Monoclinic Mn2GaC from first principles

This crystal was derived from Cr2AlC (R-3m) by replacing Al by Ga, then replacing Cr by Mn.

How was it computed?
Our DFT code relaxed the cell in r2SCAN, with our DFT code's soft PAW datasets, plane waves to 500 eV, Gaussian smearing of 0.1 eV. A copy was also relaxed with the hybrid HSE06 (our DFT code) and PBEsol (our DFT code).

Computing times, on virtual CPUs of a shared Intel Xeon server
Method | k-points | One run
r2SCAN (our DFT code) | 15×15×6 | 4.6 min on 1 CPU
PBEsol (our DFT code) | 15×15×6 | 1.7 min on 1 CPU
OFR2 (VASP) | 15×15×6 | not given
HSE06 (our DFT code) | 12×12×5 | 80 s on 6 CPUs
PBEsol+DMFT (w2dynamics) | 14×14×14 | not given
One run is the wall time to compute the 4-atom cell from scratch, at fixed geometry with those k-points, plus any analysis of its bands, orbitals and charges, which differs between methods. DMFT's k-points and times are for primitive cells, which can have fewer atoms, and one run covers its bands and all the iterations of its loop.

To within 0.02 Å, the relaxed crystal has the higher symmetry R-3m. In a test of crystals so near a higher symmetry, about one in twenty had stopped over 1 meV per atom short of its minimum. r2SCAN tends to overstate a metal's moments. The formation energy's elemental references include diamond-cubic C and antiferromagnetic fcc Mn. HSE06 tends to make a metal's bands too wide and its moments too large, so a GGA is often nearer to measurement. Bulk Mn2GaC was computed with parallel spins. At its relaxed geometry under PBEsol, the lower of two antiparallel starts ends within 15 meV per magnetic atom, so the true order is left open. That test may not hold for r2SCAN, which finds much larger moments.

Where are the atoms?
The crystal is monoclinic (C2/m). Its primitive cell in extended XYZ format, in Å:
4
Lattice="1.4364 -2.4887 -0.0009 2.8735 0.0004 -0.0009 -1.4385 0.8305 6.3577" pbc="T T T"
C 1.436 -0.829 3.178
Ga 0 0 0
Mn -0.001 0.001 4.265
Mn 2.872 -1.658 2.091

What is known of its stability?
At 0 K, r2SCAN finds no imaginary vibration at the zone centre.

What does the calculation predict?
Property | r2SCAN | HSE06 | PBEsol
Formation energy (eV/atom) | −0.165 | n/a | −0.174
Spin moment per atom (μB) | 1.23 | 1.57 | 0.85
Volume per atom (Å³) | 11.37 | n/a | 10.72
Bulk modulus (GPa) | n/a | n/a | 183

It has no band gap in r2SCAN, and the states at the Fermi level are mainly Mn d. It has none in HSE06 either. Dynamical mean-field theory (PBEsol+DMFT in w2dynamics; U = 6 eV and J = 0.76 eV on Mn d) describes the paramagnet at 600 K. Such results depend on U and J. The paramagnet is a metal whose quasiparticles are damped, so its mass enhancement is rough. It has a mass enhancement of 4.0 and unscreened d moments of up to 1.6 μB.

What has been measured?
A sample of this composition has been made, with a cell that fits P63/mmc (Novoselova et al., 2018).